Relaxed structures: Ag3NbS2Se2

In Ag3NbS2Se2, every Ag atom was replaced by Li, Na or Au. Each began in the structure of Ag3NbS2Se2, and the atoms and the lattice relaxed within its symmetry.

Ag3NbS2Se2 (Cmm2), relaxed in PBEsol (VASP):
{"group": "Cmm2", "cell": {"a": 8.295, "b": 8.675, "c": 6.002}, "sites": [["Ag", "2a", 0, 0, 0.9996], ["Ag", "4c", 0.25, 0.25, 0.5054], ["Nb", "2a", 0, 0, 0.5019], ["S", "4e", 0, 0.2182, 0.7278], ["Se", "4d", 0.2457, 0, 0.2654]]}

Ag3NbS2Se2 (Cmm2), relaxed in HSE06 (VASP):
{"group": "Cmm2", "cell": {"a": 8.558, "b": 8.944, "c": 6.192}, "sites": [["Ag", "2a", 0, 0, 0.0006], ["Ag", "4c", 0.25, 0.25, 0.5046], ["Nb", "2a", 0, 0, 0.5022], ["S", "4e", 0, 0.2099, 0.7188], ["Se", "4d", 0.2359, 0, 0.2745]]}

Ag3NbS2Se2 (Cmm2), relaxed in vdW-DF-C09 (SIESTA):
{"group": "Cmm2", "cell": {"a": 8.295, "b": 8.745, "c": 6.029}, "sites": [["Ag", "2a", 0, 0, 0.9998], ["Ag", "4c", 0.25, 0.25, 0.5052], ["Nb", "2a", 0, 0, 0.5017], ["S", "4e", 0, 0.2186, 0.7299], ["Se", "4d", 0.2497, 0, 0.2635]]}

Li3NbS2Se2 (Cmm2), relaxed in r2SCAN (VASP):
{"group": "Cmm2", "cell": {"a": 8.471, "b": 8.904, "c": 6.147}, "sites": [["Li", "2a", 0, 0, 0.9931], ["Li", "4c", 0.25, 0.25, 0.5109], ["Nb", "2a", 0, 0, 0.4994], ["S", "4e", 0, 0.207, 0.7154], ["Se", "4d", 0.2329, 0, 0.2769]]}

Li3NbS2Se2 (Cmm2), relaxed in vdW-DF-C09 (SIESTA):
{"group": "Cmm2", "cell": {"a": 8.486, "b": 8.827, "c": 6.126}, "sites": [["Li", "2a", 0, 0, 0.9929], ["Li", "4c", 0.25, 0.25, 0.5118], ["Nb", "2a", 0, 0, 0.499], ["S", "4e", 0, 0.2101, 0.7173], ["Se", "4d", 0.2341, 0, 0.2743]]}

Na3NbS2Se2 (Cmm2), relaxed in r2SCAN (VASP):
{"group": "Cmm2", "cell": {"a": 9.652, "b": 10.152, "c": 6.995}, "sites": [["Na", "2a", 0, 0, 0.9951], ["Na", "4c", 0.25, 0.25, 0.5077], ["Nb", "2a", 0, 0, 0.501], ["S", "4e", 0, 0.1825, 0.6903], ["Se", "4d", 0.2054, 0, 0.3034]]}

Na3NbS2Se2 (Cmm2), relaxed in HSE06 (VASP):
{"group": "Cmm2", "cell": {"a": 9.695, "b": 10.2, "c": 7.036}, "sites": [["Na", "2a", 0, 0, 0.995], ["Na", "4c", 0.25, 0.25, 0.5073], ["Nb", "2a", 0, 0, 0.5013], ["S", "4e", 0, 0.1806, 0.6885], ["Se", "4d", 0.2035, 0, 0.3055]]}

Na3NbS2Se2 (Cmm2), relaxed in vdW-DF-C09 (SIESTA):
{"group": "Cmm2", "cell": {"a": 9.452, "b": 10.096, "c": 6.914}, "sites": [["Na", "2a", 0, 0, 0.9964], ["Na", "4c", 0.25, 0.25, 0.5053], ["Nb", "2a", 0, 0, 0.5013], ["S", "4e", 0, 0.184, 0.6943], ["Se", "4d", 0.211, 0, 0.3009]]}

Au3NbS2Se2 (Cmm2), relaxed in PBEsol (VASP) (doubtful):
{"group": "Cmm2", "cell": {"a": 8.19, "b": 8.527, "c": 5.911}, "sites": [["Au", "2a", 0, 0, 0.0003], ["Au", "4c", 0.25, 0.25, 0.5074], ["Nb", "2a", 0, 0, 0.5007], ["S", "4e", 0, 0.2239, 0.7329], ["Se", "4d", 0.2481, 0.5, 0.2586]]}

Au3NbS2Se2 (Cmm2), relaxed in r2SCAN (VASP):
{"group": "Cmm2", "cell": {"a": 8.292, "b": 8.618, "c": 5.977}, "sites": [["Au", "2a", 0, 0, 0.002], ["Au", "4c", 0.25, 0.25, 0.5077], ["Nb", "2a", 0, 0, 0.5002], ["S", "4e", 0, 0.2219, 0.7303], ["Se", "4d", 0.2494, 0, 0.2604]]}

Au3NbS2Se2 (Cmm2), relaxed in HSE06 (VASP):
{"group": "Cmm2", "cell": {"a": 8.337, "b": 8.664, "c": 6.012}, "sites": [["Au", "2a", 0, 0, 0.0018], ["Au", "4c", 0.25, 0.25, 0.5065], ["Nb", "2a", 0, 0, 0.5011], ["S", "4e", 0, 0.2188, 0.7271], ["Se", "4d", 0.2454, 0, 0.2644]]}

Au3NbS2Se2 (Cmm2), relaxed in vdW-DF-C09 (SIESTA):
{"group": "Cmm2", "cell": {"a": 8.251, "b": 8.553, "c": 5.94}, "sites": [["Au", "2a", 0, 0, 0.9999], ["Au", "4c", 0.25, 0.25, 0.5108], ["Nb", "2a", 0, 0, 0.4986], ["S", "4e", 0, 0.2259, 0.7347], ["Se", "4d", 0.2441, 0.5, 0.2545]]}

Na3NbS2Se2 (Cmm2), held on the lattice of Ag3NbS2Se2, relaxed in PBEsol (VASP):
{"group": "Cmm2", "cell": {"a": 8.295, "b": 8.675, "c": 6.002}, "sites": [["Na", "2a", 0, 0, 0.001], ["Na", "4c", 0.25, 0.25, 0.5053], ["Nb", "2a", 0, 0, 0.4993], ["S", "4e", 0, 0.2115, 0.7232], ["Se", "4d", 0.2426, 0, 0.2707]]}

Na3NbS2Se2 (Cmm2), held on the lattice of Ag3NbS2Se2, relaxed in r2SCAN (VASP):
{"group": "Cmm2", "cell": {"a": 8.446, "b": 8.852, "c": 6.116}, "sites": [["Na", "2a", 0, 0, 0.0001], ["Na", "4c", 0.25, 0.25, 0.5052], ["Nb", "2a", 0, 0, 0.4999], ["S", "4e", 0, 0.2078, 0.719], ["Se", "4d", 0.2376, 0, 0.2752]]}

Na3NbS2Se2 (Cmm2), held on the lattice of Ag3NbS2Se2, relaxed in HSE06 (VASP):
{"group": "Cmm2", "cell": {"a": 8.559, "b": 8.946, "c": 6.193}, "sites": [["Na", "2a", 0, 0, 0.999], ["Na", "4c", 0.25, 0.25, 0.5067], ["Nb", "2a", 0, 0, 0.4994], ["S", "4e", 0, 0.2043, 0.7145], ["Se", "4d", 0.2326, 0, 0.279]]}

Na3NbS2Se2 (Cmm2), held on the lattice of Ag3NbS2Se2, relaxed in vdW-DF-C09 (SIESTA):
{"group": "Cmm2", "cell": {"a": 8.294, "b": 8.743, "c": 6.027}, "sites": [["Na", "2a", 0, 0, 0.002], ["Na", "4c", 0.25, 0.25, 0.5019], ["Nb", "2a", 0, 0, 0.5013], ["S", "4e", 0, 0.212, 0.7251], ["Se", "4d", 0.2441, 0, 0.2708]]}
